Relaxed structures: Al5P4As

One point defect at a time was put into Al5P4As: As-on-P antisite (site 1 of 4); P vacancy (site 3 of 4); P-on-As antisite. The perfect cell has 50 atoms. Its lattice was held, and the atoms relaxed.

Al5P4As (Cm), relaxed in HSE06:
{"group": "Cm", "cell": {"a": 12.934, "b": 3.901, "c": 9.553, "beta": 119.5}, "sites": [["Al", "2a", 0.0046, 0, 0.008], ["Al", "2a", 0.101, 0.5, 0.4015], ["Al", "2a", 0.1947, 0, 0.7989], ["Al", "2a", 0.301, 0.5, 0.199], ["Al", "2a", 0.3987, 0, 0.5926], ["As", "2a", 0.3994, 0, 0.8494], ["P", "2a", 0.0016, 0, 0.2542], ["P", "2a", 0.0985, 0.5, 0.6486], ["P", "2a", 0.2016, 0, 0.0517], ["P", "2a", 0.2989, 0.5, 0.446]]}

Al5P4As (Cm), relaxed in PBEsol:
{"group": "Cm", "cell": {"a": 12.92, "b": 3.897, "c": 9.543, "beta": 119.51}, "sites": [["Al", "2a", 0.1014, 0.5, 0.4075], ["Al", "2a", 0.1989, 0, 0.8011], ["Al", "2a", 0.3054, 0.5, 0.2011], ["Al", "2a", 0.3989, 0, 0.5984], ["Al", "2a", 0.4954, 0.5, 0.9919], ["As", "2a", 0.1007, 0.5, 0.1507], ["P", "2a", 0.2012, 0, 0.5541], ["P", "2a", 0.2983, 0.5, 0.9482], ["P", "2a", 0.4014, 0, 0.3514], ["P", "2a", 0.4983, 0.5, 0.7456]]}

A neutral As-on-P antisite (site 1 of 4) in Al5P4As (Cm), 50-atom cell, relaxed in HSE06:
50
Lattice="4.7042 0 -8.3149 -8.2302 0 -8.3138 -6.4672 9.7522 0.0006" pbc="T T T"
P -7.629 5.834 -16.199
Al -7.036 3.89 -14.974
Al -7.02 7.752 -14.943
P -4.716 0 -14.508
P -4.701 3.904 -14.518
Al -4.107 1.957 -13.3
Al -4.1 5.846 -13.286
Al -10.574 7.796 -13.299
P -1.76 1.959 -12.907
P -8.228 7.793 -12.907
Al -1.148 0 -11.706
Al -7.626 5.846 -11.692
P -5.3 1.96 -11.251
P 1.168 0 -11.237
P -5.305 5.847 -11.238
Al -4.737 0 -10.041
Al 1.693 1.956 -9.991
Al -4.765 3.901 -9.985
Al -4.774 7.796 -9.99
As -2.341 0 -9.573
As -2.357 3.903 -9.562
As -8.824 5.849 -9.561
As -2.368 7.792 -9.574
Al 4.664 0 -8.259
Al -1.742 1.952 -8.248
Al -8.209 3.901 -8.245
Al -1.742 5.851 -8.246
Al -8.21 7.801 -8.247
As -5.866 0 -7.885
P 0.599 1.946 -7.886
P -5.866 3.918 -7.884
P -5.868 7.806 -7.885
Al 1.185 0 -6.656
Al -5.273 5.862 -6.66
Al -5.257 2 -6.629
P -2.925 1.958 -6.193
P -2.938 5.849 -6.204
P -9.392 7.794 -6.192
Al -2.346 0 -4.974
Al -2.337 3.906 -4.971
P 0 0 -4.603
P 0.009 3.901 -4.604
P -6.458 5.851 -4.603
Al 0.605 1.949 -3.388
Al -5.863 3.906 -3.378
Al -5.862 7.803 -3.387
P -3.542 3.905 -2.923
P -3.537 7.792 -2.936
Al -3.002 5.851 -1.671
As -0.605 1.96 -1.259

A neutral As-on-P antisite (site 1 of 4) in Al5P4As (Cm), 50-atom cell, relaxed in PBEsol:
50
Lattice="4.6994 0 -8.3057 -8.221 0 -8.304 -6.4602 9.7431 0.0009" pbc="T T T"
P -7.62 5.828 -16.18
Al -7.027 3.886 -14.958
Al -7.011 7.744 -14.926
P -4.711 0 -14.489
P -4.696 3.901 -14.5
Al -4.101 1.955 -13.285
Al -4.094 5.841 -13.27
Al -10.561 7.788 -13.284
P -1.758 1.957 -12.893
P -8.219 7.786 -12.892
Al -1.145 0 -11.694
Al -7.617 5.841 -11.68
P 1.168 0 -11.224
P -5.294 1.958 -11.238
P -5.298 5.841 -11.225
Al -4.732 0 -10.03
Al 1.691 1.954 -9.98
Al -4.76 3.897 -9.974
Al -4.769 7.789 -9.979
As -2.338 0 -9.563
As -2.354 3.899 -9.551
As -8.815 5.844 -9.551
As -2.365 7.784 -9.564
Al 4.658 0 -8.249
Al -1.74 1.95 -8.238
Al -8.2 3.897 -8.235
Al -1.739 5.846 -8.235
Al -8.201 7.793 -8.237
As -5.859 0 -7.875
P 0.599 1.943 -7.877
P -5.859 3.915 -7.875
P -5.861 7.8 -7.876
Al -5.266 5.857 -6.653
Al 1.184 0 -6.649
Al -5.25 1.999 -6.621
P -2.921 1.956 -6.184
P -2.935 5.843 -6.196
P -9.381 7.787 -6.183
Al -2.344 0 -4.968
Al -2.334 3.902 -4.965
P 0 0 -4.598
P 0.009 3.898 -4.599
P -6.451 5.845 -4.598
Al 0.605 1.947 -3.385
Al -5.856 3.903 -3.375
Al -5.855 7.796 -3.384
P -3.538 3.902 -2.92
P -3.533 7.785 -2.933
Al -2.999 5.846 -1.669
As -0.605 1.959 -1.259

A neutral As-on-P antisite (site 1 of 4) in Al5P4As (Cm), 50-atom cell, relaxed in r2SCAN:
50
Lattice="4.7056 0 -8.3173 -8.2327 0 -8.3161 -6.4691 9.7553 0.0006" pbc="T T T"
P -7.632 5.837 -16.204
Al -7.039 3.892 -14.978
Al -7.023 7.756 -14.948
P -4.717 0 -14.514
P -4.702 3.905 -14.524
Al -4.108 1.957 -13.304
Al -4.102 5.849 -13.29
Al -10.577 7.798 -13.303
P -1.761 1.959 -12.91
P -8.23 7.796 -12.909
Al -1.149 0 -11.707
Al -7.629 5.848 -11.694
P -5.302 1.96 -11.253
P 1.169 0 -11.24
P -5.306 5.849 -11.24
Al -4.737 0 -10.041
Al 1.697 1.956 -9.993
Al -4.764 3.902 -9.988
Al -4.772 7.799 -9.993
As -2.342 0 -9.575
As -2.358 3.904 -9.564
As -8.827 5.852 -9.564
As -2.368 7.795 -9.576
Al 4.667 0 -8.264
Al -1.743 1.952 -8.253
Al -8.212 3.902 -8.251
Al -1.743 5.853 -8.251
Al -8.213 7.803 -8.252
As -5.868 0 -7.887
P 0.599 1.947 -7.889
P -5.869 3.919 -7.887
P -5.87 7.809 -7.888
Al 1.185 0 -6.657
Al -5.275 5.863 -6.661
Al -5.26 1.999 -6.631
P -2.926 1.959 -6.197
P -2.938 5.851 -6.207
P -9.395 7.797 -6.196
Al -2.347 0 -4.976
Al -2.338 3.907 -4.974
P 0 0 -4.603
P 0.008 3.902 -4.604
P -6.461 5.853 -4.603
Al 0.605 1.95 -3.386
Al -5.865 3.907 -3.377
Al -5.864 7.805 -3.386
P -3.542 3.906 -2.923
P -3.538 7.795 -2.936
Al -3 5.853 -1.671
As -0.604 1.961 -1.259

A neutral P vacancy (site 3 of 4) in Al5P4As (Cm), 50-atom cell, spin-polarized, relaxed in HSE06:
49
Lattice="4.7042 0 -8.3149 -8.2302 0 -8.3138 -6.4672 9.7522 0.0006" pbc="T T T"
P -7.62 5.84 -16.21
Al -7.033 3.891 -14.976
P -4.666 3.911 -14.504
P -11.133 9.742 -14.504
Al -4.249 1.95 -13.286
Al -10.567 7.767 -13.275
P -8.224 7.746 -12.93
Al -1.157 0.064 -11.937
Al -7.61 5.832 -11.682
P 1.144 0.011 -11.269
P -5.284 1.95 -11.184
P -5.291 5.837 -11.205
P -11.758 7.816 -11.205
Al 1.682 1.95 -10.005
Al -4.773 7.822 -10
Al -4.747 0.007 -9.906
Al -4.747 3.894 -9.906
As -2.313 0.033 -9.686
As -2.313 3.867 -9.686
As -8.821 5.842 -9.557
As -2.354 7.811 -9.558
Al -1.79 1.95 -8.27
Al -1.733 5.817 -8.296
Al -8.2 7.836 -8.296
Al -8.166 0.004 -8.246
Al -8.166 3.897 -8.246
P 0.578 1.95 -7.889
P -5.857 7.813 -7.895
P -5.854 0.079 -7.771
P -5.854 3.822 -7.771
Al 1.197 0.01 -6.662
Al -5.285 5.85 -6.67
Al -11.752 7.804 -6.669
Al -5.407 1.95 -6.211
P -2.987 1.95 -6.181
P -2.937 5.835 -6.231
P -9.404 7.818 -6.23
Al -2.333 0.011 -4.985
Al -2.333 3.89 -4.985
Al -8.804 5.886 -4.961
P 0.021 0.007 -4.605
P 0.021 3.894 -4.605
P -6.461 5.907 -4.615
Al -5.861 3.836 -3.622
Al 0.605 1.95 -3.384
Al -5.847 7.821 -3.368
P -3.56 3.89 -2.955
Al -3.01 5.831 -1.686
As -0.599 1.95 -1.245

A neutral P vacancy (site 3 of 4) in Al5P4As (Cm), 50-atom cell, spin-polarized, relaxed in PBEsol:
49
Lattice="4.6994 0 -8.3057 -8.221 0 -8.304 -6.4602 9.7431 0.0009" pbc="T T T"
Al -3.48 0.003 -16.535
P -7.608 5.825 -16.185
Al -7.002 3.875 -14.947
P -4.642 0.021 -14.465
P -4.642 3.876 -14.465
Al -10.562 7.772 -13.269
Al -3.987 1.949 -13.226
P -8.221 7.74 -12.916
Al -1.201 0.069 -11.909
Al -7.586 1.949 -11.695
Al -7.604 5.824 -11.668
P 1.113 0.019 -11.266
P -5.242 1.949 -11.202
P -5.288 5.827 -11.194
P -11.748 7.813 -11.193
Al 1.679 1.949 -9.998
Al -4.785 7.817 -9.995
Al -4.749 0.019 -9.902
Al -4.749 3.878 -9.902
As -2.318 0.03 -9.66
As -2.318 3.867 -9.66
As -8.825 5.837 -9.55
As -2.365 7.804 -9.551
Al -1.786 1.949 -8.253
Al -1.731 5.818 -8.279
Al -8.191 7.822 -8.278
Al -8.179 3.894 -8.229
P 0.581 1.949 -7.878
P -5.847 7.815 -7.88
P -5.86 0.07 -7.771
P -5.86 3.828 -7.771
Al -5.28 5.849 -6.663
Al -11.74 7.792 -6.662
Al 1.219 0.022 -6.643
Al -5.413 1.949 -6.275
P -3.001 1.949 -6.174
P -2.937 5.832 -6.22
P -9.398 7.809 -6.219
Al -2.337 0.01 -4.978
Al -2.337 3.887 -4.978
Al -8.802 5.868 -4.964
P 0.016 0.009 -4.601
P 0.016 3.888 -4.601
P -6.46 5.9 -4.611
Al -5.901 3.829 -3.604
Al -5.844 7.817 -3.363
P -3.587 3.878 -2.961
Al -3.024 5.823 -1.69
As -0.593 1.949 -1.258

A neutral P vacancy (site 3 of 4) in Al5P4As (Cm), 50-atom cell, spin-polarized, relaxed in r2SCAN:
49
Lattice="4.7056 0 -8.3173 -8.2327 0 -8.3161 -6.4691 9.7553 0.0006" pbc="T T T"
Al -3.492 0.002 -16.564
P -7.62 5.833 -16.209
Al -7.017 3.882 -14.968
P -4.652 0.018 -14.491
P -4.652 3.884 -14.491
Al -4.009 1.951 -13.255
Al -10.576 7.782 -13.288
P -8.233 7.735 -12.934
Al -1.204 0.029 -11.893
Al -7.599 1.951 -11.707
Al -7.617 5.823 -11.685
P 1.12 0.014 -11.276
P -5.249 1.951 -11.22
P -5.297 5.837 -11.214
P -11.766 7.82 -11.213
Al 1.683 1.951 -10.012
Al -4.783 7.823 -10.006
Al -4.752 0.014 -9.927
Al -4.752 3.888 -9.927
As -2.327 0.023 -9.651
As -2.327 3.879 -9.651
As -8.833 5.845 -9.564
As -2.364 7.813 -9.565
Al -1.782 1.951 -8.266
Al -1.734 5.832 -8.286
Al -8.203 7.826 -8.285
Al -8.198 3.9 -8.247
P 0.586 1.951 -7.89
P -5.856 7.824 -7.893
P -5.874 0.052 -7.801
P -5.874 3.85 -7.801
Al 1.216 0.02 -6.652
Al -5.286 5.861 -6.669
Al -11.755 7.796 -6.668
Al -5.407 1.951 -6.347
P -2.998 1.951 -6.182
P -2.941 5.841 -6.227
P -9.41 7.816 -6.226
Al -2.344 0.008 -4.982
Al -2.344 3.894 -4.982
Al -8.813 5.875 -4.972
P 0.014 0.015 -4.607
P 0.014 3.888 -4.607
P -6.469 5.923 -4.617
Al -5.91 3.873 -3.575
Al -5.854 7.834 -3.369
P -3.586 3.888 -2.959
Al -3.019 5.834 -1.689
As -0.595 1.951 -1.259

A neutral P-on-As antisite in Al5P4As (Cm), 50-atom cell, relaxed in HSE06:
50
Lattice="4.7042 0 -8.3149 -8.2302 0 -8.3138 -6.4672 9.7522 0.0006" pbc="T T T"
P -7.643 5.859 -16.206
Al -7.044 3.906 -14.978
P -4.706 3.901 -14.517
P -11.166 9.744 -14.529
Al -4.107 1.945 -13.299
Al -4.108 5.85 -13.29
Al -10.585 7.802 -13.286
P -1.757 1.946 -12.918
P -8.229 7.802 -12.919
Al -7.617 5.857 -11.696
Al -7.617 9.746 -11.696
P -5.302 1.948 -11.241
P -5.29 5.86 -11.229
P -5.29 9.743 -11.229
Al 1.702 1.951 -9.988
Al -4.765 3.901 -9.988
Al -4.706 7.802 -9.974
Al -11.233 9.751 -9.985
As -2.354 0.005 -9.565
As -2.355 3.917 -9.566
As -8.821 5.846 -9.564
P -2.356 7.802 -9.565
Al -1.757 5.9 -8.28
Al -8.199 7.802 -8.251
Al -1.757 9.703 -8.28
Al -1.741 1.96 -8.247
Al -8.208 3.891 -8.246
P 0.601 1.948 -7.881
P -5.866 3.903 -7.881
P -5.851 7.802 -7.89
P -12.347 9.744 -7.891
Al -5.281 1.946 -6.664
Al -11.739 7.802 -6.661
Al -5.274 5.857 -6.65
Al -5.274 9.746 -6.65
P -2.943 1.95 -6.203
P -2.936 5.86 -6.215
P -9.401 7.802 -6.203
Al -2.345 0.001 -4.976
Al -2.344 3.906 -4.985
P 0.007 3.906 -4.604
P -6.465 5.86 -4.591
P -6.465 9.744 -4.591
Al 0.604 1.951 -3.388
Al -5.863 3.9 -3.387
Al -5.891 7.802 -3.332
P -3.539 3.903 -2.926
P -3.555 7.802 -2.915
Al -3.003 5.853 -1.672
As -0.592 1.934 -1.251

A neutral P-on-As antisite in Al5P4As (Cm), 50-atom cell, relaxed in PBEsol:
50
Lattice="4.6994 0 -8.3057 -8.221 0 -8.304 -6.4602 9.7431 0.0009" pbc="T T T"
P -7.634 5.854 -16.187
Al -7.035 3.902 -14.962
P -4.701 3.898 -14.499
P -11.153 9.735 -14.511
Al -4.102 1.943 -13.283
Al -4.102 5.844 -13.275
Al -10.573 7.794 -13.27
P -1.754 1.944 -12.904
P -8.221 7.794 -12.905
Al -7.607 5.852 -11.684
Al -7.607 9.737 -11.684
P -5.295 1.946 -11.228
P -5.283 5.855 -11.215
P -5.283 9.734 -11.215
Al 1.699 1.949 -9.977
Al -4.761 3.897 -9.976
Al -4.7 7.794 -9.963
Al -11.221 9.742 -9.973
As -2.351 0.005 -9.555
As -2.352 3.914 -9.555
As -8.812 5.84 -9.554
P -2.353 7.794 -9.554
Al -1.756 5.896 -8.27
Al -1.756 9.693 -8.27
Al -1.739 1.959 -8.236
Al -8.199 3.887 -8.235
Al -8.19 7.794 -8.241
P 0.602 1.946 -7.872
P -5.859 3.9 -7.871
P -5.844 7.794 -7.881
P -12.334 9.735 -7.881
Al -5.275 1.944 -6.657
Al -11.725 7.794 -6.653
Al -5.267 5.852 -6.642
Al -5.267 9.737 -6.642
P -2.94 1.948 -6.194
P -2.932 5.854 -6.207
P -9.39 7.794 -6.195
Al -2.342 0.001 -4.97
Al -2.341 3.903 -4.979
P 0.007 3.902 -4.6
P -6.458 5.855 -4.586
P -6.458 9.734 -4.586
Al 0.604 1.949 -3.385
Al -5.856 3.897 -3.384
Al -5.885 7.794 -3.329
P -3.534 3.899 -2.923
P -3.551 7.794 -2.912
Al -3 5.847 -1.669
As -0.592 1.932 -1.25

A neutral P-on-As antisite in Al5P4As (Cm), 50-atom cell, relaxed in r2SCAN:
50
Lattice="4.7056 0 -8.3173 -8.2327 0 -8.3161 -6.4691 9.7553 0.0006" pbc="T T T"
P -7.645 5.861 -16.211
Al -7.046 3.907 -14.982
P -4.707 3.902 -14.523
P -11.169 9.747 -14.533
Al -4.109 1.946 -13.303
Al -4.109 5.852 -13.295
Al -10.588 7.804 -13.291
P -1.757 1.947 -12.921
P -8.232 7.804 -12.921
Al -7.62 5.859 -11.697
Al -7.62 9.75 -11.697
P -5.303 1.949 -11.243
P -5.292 5.862 -11.232
P -5.292 9.747 -11.232
Al 1.705 1.951 -9.991
Al -4.764 3.902 -9.99
Al -4.707 7.804 -9.977
Al -11.234 9.754 -9.988
As -2.355 0.005 -9.567
As -2.356 3.918 -9.568
As -8.824 5.848 -9.567
P -2.356 7.804 -9.567
Al -1.742 1.961 -8.252
Al -8.211 3.892 -8.251
Al -1.758 5.901 -8.284
Al -8.203 7.804 -8.256
Al -1.758 9.708 -8.284
P 0.601 1.949 -7.884
P -5.868 3.904 -7.884
P -5.854 7.804 -7.892
P -12.351 9.748 -7.893
Al -5.283 1.946 -6.665
Al -5.276 5.859 -6.652
Al -11.743 7.804 -6.662
Al -5.276 9.75 -6.652
P -2.943 1.951 -6.206
P -2.936 5.861 -6.217
P -9.404 7.804 -6.207
Al -2.346 0.001 -4.978
Al -2.345 3.907 -4.986
P 0.006 3.907 -4.604
P -6.467 5.861 -4.591
P -6.467 9.747 -4.591
Al 0.604 1.951 -3.387
Al -5.865 3.902 -3.386
Al -5.893 7.804 -3.333
P -3.539 3.904 -2.926
P -3.555 7.804 -2.916
Al -3.001 5.854 -1.672
As -0.592 1.936 -1.251
